CrFeF6 (R-3)

This crystal was derived from CrF3 (R-3c) by replacing 50% of the Cr by Fe in an ordered pattern.

How was it computed?
We optimised the atoms and lattice with plane-wave HSE06 in our DFT code, keeping the symmetry. We then ran r2SCAN+SOC (VASP) on the result. For comparison we relaxed it with r2SCAN (our DFT code).

Computing times, on virtual CPUs of a shared AMD EPYC server
Method | k-points | One run
HSE06 (our DFT code) | 7×7×7 | 1.7 min on 8 CPUs
r2SCAN (our DFT code) | 7×7×7 | 93 s on 1 CPU
LAK (VASP) | 7×7×7 | not given
r2SCAN+SOC (VASP) | 7×7×7 | not given
mTASK (VASP) | 7×7×7 | not given
HISS (our DFT code) | 3×3×3 | 61 s on 1 CPU
PBEsol+DMFT (w2dynamics) | 8×8×8 | not given
One run is the wall time to compute the 8-atom cell from scratch, at fixed geometry with those k-points, plus any analysis of its bands, orbitals and charges, which differs between methods. Semilocal runs correct the energies, forces and stresses of HISS (our DFT code) for a coarse k-mesh, and a single run's time leaves them out. DMFT's k-points and times are for primitive cells, which can have fewer atoms, and one run covers its bands and all the iterations of its loop.

Bulk CrFeF6 was computed with parallel spins. At its relaxed geometry under PBEsol, the lower of two antiparallel starts ends about 140 meV per magnetic atom lower, so the moment, gap and stability given are not the ground state's.

Where are the atoms?
Trigonal, R-3 (No. 148, hexagonal axes), with a = 5.248 Å, c = 13.283 Å
F 18f (0.2424, 0.3313, 0.0829)
Fe 3b (0, 0, 1/2)
Cr 3a (0, 0, 0)

Cr has 6 F at 1.91 Å; Fe has 6 F at 1.93 Å.

What does the calculation predict?
Property | Method and value
Band gap (eV) | HSE06 gives 3.84, r2SCAN gives 1.27, r2SCAN+SOC gives 1.10
Formation energy (eV/atom) | HSE06 gives −2.866, r2SCAN gives −2.846
Spin moment per atom (μB) | HSE06 gives 1.00, r2SCAN gives 1.00, r2SCAN+SOC gives 1.00
Volume per atom (Å³) | HSE06 gives 13.20, r2SCAN gives 12.29
Harmonic-mean hole mass (m_e) | r2SCAN gives 4.99

The hybrid HISS in our DFT code disagrees on the band gap, giving 5.28 eV. PBEsol in our DFT code disagrees on the band gap, giving 0.00 eV. Local-orbital PBEsol in the program CP2K has no result, as it didn't converge within the allowed steps. Dynamical mean-field theory (PBEsol+DMFT in w2dynamics; U = 5.7 eV and J = 0.7 eV on Cr d; U = 7.2 eV and J = 0.82 eV on Fe d; a static U of 12 eV on F p) describes the paramagnet at 600 K. Such results depend on U and J, and a gap is typically 0.6 eV off. The paramagnet is an insulator, whose states are 79% Fe and Cr d just below the gap and 91% just above. It has a gap of about 4.1 eV and unscreened d moments of up to 4.8 μB.

What is known of its stability?
At 0 K, HSE06 finds no imaginary vibration at the zone centre. Its HSE06 energy of mixing from CrF3 and FeF3 in the R-3c structure is −10 meV/atom.